Relaxed structures: MgCdHgTe3

In MgCdHgTe3, every Te atom was replaced by S or Se. Each began in the structure of MgCdHgTe3, and the atoms and the lattice relaxed within its symmetry.

MgCdHgTe3 (P3m1), relaxed in PBEsol (VASP):
{"group": "P3m1", "cell": {"a": 4.593, "c": 11.185}, "sites": [["Cd", "1b", "1/3", "2/3", 0.668], ["Hg", "1c", "2/3", "1/3", 0.332], ["Mg", "1a", 0, 0, 0.0021], ["Te", "1a", 0, 0, 0.7521], ["Te", "1b", "1/3", "2/3", 0.4167], ["Te", "1c", "2/3", "1/3", 0.0791]]}

MgCdHgS3 (P3m1), relaxed in PBEsol (VASP):
{"group": "P3m1", "cell": {"a": 4.104, "c": 9.974}, "sites": [["Cd", "1b", "1/3", "2/3", 0.6716], ["Hg", "1c", "2/3", "1/3", 0.3273], ["Mg", "1a", 0, 0, 0.0029], ["S", "1a", 0, 0, 0.7576], ["S", "1b", "1/3", "2/3", 0.4185], ["S", "1c", "2/3", "1/3", 0.0722]]}

MgCdHgSe3 (P3m1), relaxed in PBEsol (VASP):
{"group": "P3m1", "cell": {"a": 4.295, "c": 10.434}, "sites": [["Cd", "1b", "1/3", "2/3", 0.6708], ["Hg", "1c", "2/3", "1/3", 0.3286], ["Mg", "1a", 0, 0, 0.003], ["Se", "1a", 0, 0, 0.756], ["Se", "1b", "1/3", "2/3", 0.418], ["Se", "1c", "2/3", "1/3", 0.0736]]}
